Relaxed structures from a DFT study of B on Se's site in GeSe (Pnma)

They can include metastable forms and reference structures, such as a clean host or a free molecule. Learned potentials proposed many of the starting structures, and made any amorphous part.

A periodic cell (BGe24Se23, charge -1), relaxed in HSE06:
48
Lattice="0 -3.7969 -9.0978 0 -11.3908 0 -10.9665 0 -4.5489" pbc="T T T"
Ge -9.568 -14.212 -13
Se -9.09 -8.495 -11.491
Se -9.077 -4.755 -11.429
Se -9.105 -12.354 -11.329
Ge -6.696 -8.5 -10.699
Ge -6.71 -4.516 -10.499
Ge -6.701 -12.552 -10.42
Ge -1.378 -12.351 -9.638
Ge -1.394 -8.683 -9.65
Ge -1.347 -4.81 -9.629
B -7.326 -2.882 -9.206
Se -7.128 -10.397 -9.033
Se -7.119 -6.613 -9.021
Se -3.811 -12.468 -8.912
Se -3.805 -8.63 -8.918
Se -3.767 -4.838 -8.915
Ge -9.611 -6.639 -8.653
Ge -9.616 -10.326 -8.619
Ge -9.289 -2.721 -8.564
Ge -4.121 -10.55 -7.246
Ge -4.071 -6.756 -7.219
Ge -6.991 -3.915 -7.248
Ge -4.004 -2.965 -7.2
Se -9.331 -4.671 -7.02
Se -9.439 -12.24 -6.935
Se -9.346 -8.459 -6.878
Se -1.643 -10.505 -6.651
Se -1.601 -6.729 -6.654
Se -1.551 -2.921 -6.637
Ge -6.951 -12.097 -6.408
Ge -6.836 -8.398 -6.3
Ge -1.338 -12.384 -4.953
Se -7.129 -2.748 -4.956
Ge -1.417 -8.599 -4.938
Ge -1.345 -4.843 -4.937
Se -6.997 -6.517 -4.696
Se -7.166 -10.34 -4.638
Se -3.828 -12.431 -4.486
Se -3.93 -8.677 -4.532
Se -3.839 -4.833 -4.541
Ge -9.49 -2.804 -4.06
Ge -9.349 -6.712 -3.981
Ge -4.625 -6.784 -2.973
Ge -4.23 -2.971 -2.853
Ge -4.258 -10.553 -2.807
Se -1.766 -10.499 -2.168
Se -1.945 -6.737 -2.186
Se -1.777 -2.932 -2.175

A periodic cell (BGe24Se23, charge +3), relaxed in DD-RSH-CAM:
48
Lattice="0 -3.7969 -9.0978 0 -11.3908 0 -10.9665 0 -4.5489" pbc="T T T"
Se -9.687 -4.704 -11.601
Se -9.437 -8.42 -11.529
Se -9.1 -12.602 -11.14
Ge -6.903 -7.991 -11.024
Ge -6.093 -11.728 -10.948
Ge -7.609 -4.082 -10.445
B -8.593 -13.726 -9.591
Ge -1.393 -12.491 -9.571
Ge -1.362 -4.762 -9.556
Ge -1.266 -8.612 -9.544
Se -6.825 -9.958 -9.349
Se -7.334 -6.25 -9.17
Se -3.957 -12.432 -9.091
Se -3.744 -8.621 -9.091
Se -3.851 -4.832 -9.111
Ge -9.223 -10.506 -8.87
Ge -9.697 -6.821 -8.436
Ge -10.253 -3.299 -8.38
Se -8.341 -12.757 -7.856
Ge -4.179 -10.485 -7.425
Ge -4.206 -6.741 -7.409
Ge -4.304 -2.983 -7.443
Se -9.126 -8.769 -6.928
Se -1.728 -10.575 -6.776
Se -1.732 -6.73 -6.779
Se -1.869 -2.916 -6.766
Se -9.391 -4.957 -6.647
Ge -6.692 -8.539 -6.149
Ge -6.783 -4.674 -6.102
Ge -6.031 -12.262 -5.871
Ge -1.423 -4.834 -5.154
Ge -1.412 -12.434 -5.103
Ge -1.253 -8.648 -5.118
Se -3.709 -8.656 -4.484
Se -7.132 -2.764 -4.486
Se -6.99 -10.403 -4.439
Se -7.132 -6.656 -4.383
Se -3.866 -4.846 -4.422
Se -3.868 -12.457 -4.315
Ge -9.654 -2.784 -4.222
Ge -9.654 -6.444 -4.131
Ge -9.568 -10.34 -4.049
Ge -3.936 -6.786 -2.887
Ge -4.126 -10.468 -2.664
Ge -4.164 -3.019 -2.633
Se -1.629 -10.53 -2.215
Se -1.599 -6.751 -2.116
Se -1.626 -2.928 -2.136

A periodic cell (BGe24Se23, charge +2, net moment 1 μB), relaxed in DD-RSH-CAM:
48
Lattice="0 -3.7969 -9.0978 0 -11.3908 0 -10.9665 0 -4.5489" pbc="T T T"
Ge -9.517 -10.544 -12.955
Se -9.57 -4.689 -11.545
Se -9.395 -8.519 -11.429
Se -9.257 -12.568 -11.21
Ge -6.856 -8.096 -10.983
Ge -7.338 -4.06 -10.603
Ge -6.102 -12.151 -10.463
B -7.897 -13.387 -9.823
Ge -1.456 -12.424 -9.624
Ge -1.445 -4.781 -9.568
Se -6.842 -10.035 -9.266
Se -7.291 -6.274 -9.204
Se -3.745 -8.624 -9.037
Se -3.901 -4.826 -8.993
Se -3.994 -12.466 -8.912
Ge -9.274 -10.414 -8.884
Ge -9.919 -3.165 -8.693
Ge -9.689 -6.713 -8.521
Se -8.358 -12.731 -7.92
Ge -4.2 -10.439 -7.323
Ge -4.179 -6.768 -7.335
Ge -4.222 -3.054 -7.205
Se -9.22 -8.677 -6.959
Se -1.74 -10.548 -6.752
Se -1.694 -6.719 -6.75
Se -9.445 -4.815 -6.808
Se -1.755 -2.901 -6.736
Ge -6.774 -8.518 -6.258
Ge -6.932 -4.67 -6.227
Ge -6.109 -12.296 -5.891
Ge -1.387 -12.406 -5.073
Ge -1.297 -8.618 -5.076
Ge -1.381 -4.833 -5.079
Se -7.097 -10.382 -4.523
Se -3.797 -8.638 -4.542
Se -7.105 -6.613 -4.532
Se -3.868 -4.801 -4.524
Se -7.184 -2.813 -4.497
Se -3.91 -12.409 -4.342
Ge -9.638 -10.394 -4.077
Ge -9.687 -2.852 -4.113
Ge -4.226 -6.776 -2.924
Ge -4.277 -10.408 -2.761
Ge -4.168 -3.018 -2.703
Se -1.809 -10.506 -2.178
Se -1.785 -6.748 -2.178
Se -1.661 -2.906 -2.176
Ge -1.271 -4.846 -0.53

A periodic cell (BGe24Se23, charge +1), relaxed in DD-RSH-CAM:
48
Lattice="0 -3.7969 -9.0978 0 -11.3908 0 -10.9665 0 -4.5489" pbc="T T T"
Ge -9.515 -10.569 -12.929
Se -9.542 -4.728 -11.507
Se -9.382 -8.524 -11.437
Se -9.24 -12.57 -11.166
Ge -6.838 -8.161 -10.934
Ge -7.274 -4.099 -10.559
Ge -6.188 -12.267 -10.49
B -7.884 -13.391 -9.688
Ge -1.427 -12.381 -9.636
Ge -1.429 -4.782 -9.596
Se -6.878 -10.106 -9.262
Se -7.293 -6.359 -9.157
Se -3.747 -8.623 -9.051
Se -3.886 -4.808 -8.992
Se -3.969 -12.472 -8.945
Ge -9.311 -10.418 -8.848
Ge -9.903 -3.158 -8.729
Ge -9.686 -6.742 -8.497
Se -8.487 -12.694 -7.814
Ge -4.196 -10.457 -7.354
Ge -4.174 -6.763 -7.351
Ge -4.161 -3.019 -7.203
Se -9.231 -8.693 -6.911
Se -1.735 -10.52 -6.762
Se -9.418 -4.803 -6.832
Se -1.683 -2.902 -6.765
Se -1.7 -6.721 -6.741
Ge -6.775 -8.534 -6.248
Ge -6.909 -4.683 -6.234
Ge -6.152 -12.307 -5.925
Ge -1.363 -12.395 -5.098
Ge -1.348 -8.608 -5.05
Ge -1.385 -4.813 -5.086
Se -3.867 -4.765 -4.604
Se -7.103 -10.403 -4.514
Se -3.835 -8.606 -4.493
Se -7.104 -6.615 -4.535
Se -7.157 -2.822 -4.498
Se -3.884 -12.387 -4.401
Ge -9.661 -2.856 -4.111
Ge -9.638 -10.414 -4.014
Ge -4.254 -6.688 -2.882
Ge -4.175 -2.997 -2.787
Ge -4.24 -10.414 -2.749
Se -1.751 -10.485 -2.183
Se -1.737 -6.723 -2.214
Se -1.67 -2.895 -2.215
Ge -1.265 -4.831 -0.56

A periodic cell (BGe24Se23, net moment 1 μB), relaxed in DD-RSH-CAM:
48
Lattice="0 -3.7969 -9.0978 0 -11.3908 0 -10.9665 0 -4.5489" pbc="T T T"
Ge -9.436 -6.509 -12.986
Se -9.459 -12.269 -11.696
Se -9.245 -8.526 -11.49
Se -9.066 -4.375 -11.314
Ge -7.126 -12.719 -10.937
Ge -6.789 -8.654 -10.823
Ge -6.289 -4.669 -10.367
B -7.791 -3.2 -9.99
Ge -1.419 -12.325 -9.578
Ge -1.357 -8.506 -9.594
Ge -1.445 -4.734 -9.589
Se -7.218 -10.659 -9.265
Se -7.091 -6.741 -9.11
Se -3.868 -12.363 -8.968
Se -3.802 -8.551 -8.959
Se -3.939 -4.725 -8.862
Ge -9.625 -10.507 -8.601
Ge -9.589 -6.644 -8.596
Ge -9.405 -2.94 -8.645
Ge -4.149 -10.458 -7.293
Ge -4.103 -6.724 -7.191
Ge -4.141 -2.796 -7.184
Se -9.226 -12.435 -6.964
Se -9.315 -8.554 -6.928
Se -9.313 -4.739 -6.878
Se -1.663 -10.439 -6.732
Se -1.597 -6.633 -6.736
Se -1.653 -2.829 -6.745
Ge -6.814 -8.498 -6.373
Ge -6.78 -12.283 -6.297
Ge -6.834 -4.691 -6.324
Ge -1.312 -8.539 -5.054
Ge -1.239 -4.697 -5.059
Ge -1.312 -12.338 -5.036
Se -7.14 -10.375 -4.654
Se -7.087 -6.601 -4.651
Se -7.056 -2.812 -4.589
Se -3.82 -12.36 -4.497
Se -3.803 -8.552 -4.514
Se -3.734 -4.771 -4.517
Ge -9.642 -10.432 -4.154
Ge -9.589 -6.545 -4.238
Ge -4.245 -10.463 -2.851
Ge -4.18 -6.657 -2.835
Ge -4.253 -2.882 -2.842
Se -1.714 -6.627 -2.17
Se -1.789 -2.811 -2.157
Se -1.786 -10.455 -2.148

A periodic cell (BGe24Se23, charge -1), relaxed in DD-RSH-CAM:
48
Lattice="0 -3.7969 -9.0978 0 -11.3908 0 -10.9665 0 -4.5489" pbc="T T T"
Ge -9.458 -6.526 -12.964
Se -9.354 -12.272 -11.687
Se -9.212 -8.547 -11.489
Se -8.914 -4.408 -11.301
Ge -6.98 -12.684 -10.904
Ge -6.772 -8.63 -10.731
Ge -6.269 -4.584 -10.421
B -7.681 -3.113 -9.869
Ge -1.454 -12.336 -9.561
Ge -1.376 -8.504 -9.597
Ge -1.439 -4.743 -9.582
Se -7.188 -10.607 -9.16
Se -7.091 -6.702 -9.073
Se -3.879 -12.392 -8.906
Se -3.804 -8.559 -8.921
Se -3.881 -4.733 -8.808
Ge -9.463 -2.913 -8.764
Ge -9.617 -10.503 -8.581
Ge -9.591 -6.64 -8.617
Ge -4.14 -10.466 -7.249
Ge -4.046 -6.719 -7.144
Ge -4.083 -2.837 -7.107
Se -9.299 -12.429 -6.943
Se -9.375 -8.538 -6.912
Se -9.37 -4.713 -6.94
Se -1.653 -10.462 -6.721
Se -1.533 -6.659 -6.731
Se -1.58 -2.83 -6.694
Ge -6.86 -8.486 -6.466
Ge -6.861 -12.289 -6.354
Ge -6.912 -4.647 -6.433
Ge -1.287 -12.34 -4.977
Ge -1.288 -8.555 -5.049
Ge -1.201 -4.704 -5.004
Se -7.083 -6.565 -4.756
Se -7.101 -10.364 -4.7
Se -7.094 -2.813 -4.632
Se -3.84 -12.373 -4.52
Se -3.796 -8.555 -4.538
Se -3.724 -4.762 -4.522
Ge -9.557 -6.575 -4.24
Ge -9.564 -10.456 -4.117
Ge -4.301 -10.477 -2.892
Ge -4.221 -6.659 -2.873
Ge -4.359 -2.873 -2.863
Se -1.761 -6.645 -2.152
Se -1.853 -10.459 -2.131
Se -1.875 -2.811 -2.14

A periodic cell (BGe24Se23, charge -2, net moment 1 μB), relaxed in DD-RSH-CAM:
48
Lattice="0 -3.7969 -9.0978 0 -11.3908 0 -10.9665 0 -4.5489" pbc="T T T"
Ge -9.745 -14.242 -13.002
Se -9.292 -8.527 -11.478
Se -9.3 -12.306 -11.401
Se -9.24 -4.764 -11.411
Ge -6.803 -8.498 -10.874
Ge -6.812 -12.521 -10.713
Ge -6.753 -4.517 -10.677
Ge -1.319 -8.551 -9.573
Ge -1.419 -12.394 -9.49
Ge -1.48 -4.722 -9.484
B -7.006 -2.826 -9.423
Se -7.116 -10.421 -9.209
Se -7.12 -6.614 -9.177
Se -3.945 -12.31 -9.108
Se -3.994 -4.817 -9.073
Se -3.793 -8.574 -8.995
Ge -9.06 -2.838 -8.861
Ge -9.549 -10.453 -8.559
Ge -9.578 -6.628 -8.572
Ge -5.427 -2.841 -8.035
Ge -4.172 -10.517 -7.35
Ge -4.165 -6.659 -7.336
Se -9.122 -12.405 -7.007
Se -9.22 -4.659 -7.012
Se -9.237 -8.527 -6.865
Se -1.678 -10.487 -6.762
Se -1.665 -6.628 -6.773
Se -1.709 -2.868 -6.755
Ge -6.816 -4.714 -6.291
Ge -6.733 -12.276 -6.22
Ge -6.787 -8.531 -6.19
Ge -1.203 -12.441 -5.125
Ge -1.313 -8.552 -5.119
Ge -1.22 -4.667 -5.119
Se -7.132 -6.609 -4.55
Se -7.124 -2.828 -4.618
Se -3.712 -12.403 -4.477
Se -7.202 -10.405 -4.517
Se -3.755 -8.593 -4.453
Se -3.722 -4.794 -4.488
Ge -9.601 -6.667 -4.045
Ge -9.602 -2.814 -4.047
Ge -4.147 -10.544 -2.82
Ge -4.084 -6.683 -2.765
Ge -4.125 -2.909 -2.8
Se -1.699 -10.464 -2.106
Se -1.595 -6.703 -2.116
Se -1.663 -2.841 -2.121

A periodic cell (BGe24Se23, charge -3), relaxed in DD-RSH-CAM:
48
Lattice="0 -3.7969 -9.0978 0 -11.3908 0 -10.9665 0 -4.5489" pbc="T T T"
Ge -9.772 -14.244 -12.994
Se -9.272 -8.531 -11.463
Se -9.314 -12.302 -11.404
Se -9.24 -4.758 -11.416
Ge -6.801 -8.496 -10.777
Ge -6.787 -12.566 -10.73
Ge -6.692 -4.469 -10.721
Ge -1.303 -8.548 -9.572
Ge -1.414 -12.378 -9.488
Ge -1.463 -4.746 -9.481
B -7.038 -2.837 -9.41
Se -3.92 -12.288 -9.126
Se -7.121 -10.423 -9.143
Se -7.128 -6.607 -9.123
Se -3.956 -4.849 -9.079
Se -3.793 -8.575 -9.006
Ge -9.029 -2.819 -8.842
Ge -9.586 -6.623 -8.571
Ge -9.55 -10.442 -8.544
Ge -5.494 -2.841 -8.006
Ge -4.166 -10.519 -7.367
Ge -4.174 -6.664 -7.352
Se -9.198 -12.393 -6.97
Se -9.304 -4.655 -6.994
Se -1.671 -10.488 -6.766
Se -9.288 -8.52 -6.844
Se -1.673 -6.633 -6.754
Se -1.706 -2.873 -6.745
Ge -6.904 -4.704 -6.347
Ge -6.81 -12.265 -6.246
Ge -6.828 -8.527 -6.229
Ge -1.127 -12.451 -5.146
Ge -1.317 -8.558 -5.111
Ge -1.225 -4.668 -5.095
Se -7.127 -6.598 -4.586
Se -7.134 -2.833 -4.649
Se -3.662 -12.402 -4.451
Se -7.229 -10.391 -4.532
Se -3.722 -4.792 -4.456
Se -3.755 -8.601 -4.419
Ge -9.583 -6.664 -4.04
Ge -9.591 -2.808 -4.024
Ge -4.128 -10.564 -2.8
Ge -4.115 -2.89 -2.769
Ge -4.073 -6.691 -2.724
Se -1.678 -10.47 -2.089
Se -1.566 -6.691 -2.123
Se -1.634 -2.855 -2.135

A periodic cell (BGe24Se23, charge -1), relaxed in DD-RSH-CAM:
48
Lattice="0 -3.7969 -9.0978 0 -11.3908 0 -10.9665 0 -4.5489" pbc="T T T"
Ge -9.58 -14.214 -12.998
Se -9.087 -8.497 -11.486
Se -9.069 -4.758 -11.427
Se -9.099 -12.349 -11.33
Ge -6.68 -8.498 -10.698
Ge -6.694 -4.519 -10.495
Ge -6.689 -12.546 -10.412
Ge -1.381 -8.681 -9.652
Ge -1.368 -12.349 -9.639
Ge -1.335 -4.808 -9.63
B -7.32 -2.882 -9.198
Se -7.128 -10.394 -9.029
Se -7.12 -6.612 -9.015
Se -3.814 -12.469 -8.915
Se -3.801 -8.632 -8.918
Se -3.766 -4.841 -8.917
Ge -9.628 -10.329 -8.617
Ge -9.625 -6.632 -8.649
Ge -9.304 -2.724 -8.577
Ge -4.131 -10.552 -7.245
Ge -4.076 -6.759 -7.214
Ge -6.979 -3.922 -7.243
Ge -4.012 -2.968 -7.198
Se -9.332 -4.67 -7.012
Se -9.44 -12.243 -6.933
Se -9.351 -8.458 -6.874
Se -1.643 -10.502 -6.655
Se -1.593 -6.728 -6.658
Se -1.55 -2.921 -6.642
Ge -6.944 -12.102 -6.411
Ge -6.83 -8.393 -6.306
Ge -1.327 -12.382 -4.954
Se -7.131 -2.753 -4.952
Ge -1.408 -8.597 -4.938
Ge -1.33 -4.84 -4.937
Se -7.001 -6.504 -4.705
Se -7.171 -10.339 -4.642
Se -3.827 -12.431 -4.489
Se -3.932 -8.678 -4.533
Se -3.832 -4.837 -4.544
Ge -9.501 -2.812 -4.059
Ge -9.36 -6.707 -3.983
Ge -4.651 -6.787 -2.974
Ge -4.242 -2.973 -2.856
Ge -4.273 -10.555 -2.806
Se -1.768 -10.497 -2.17
Se -1.947 -6.737 -2.189
Se -1.78 -2.93 -2.178
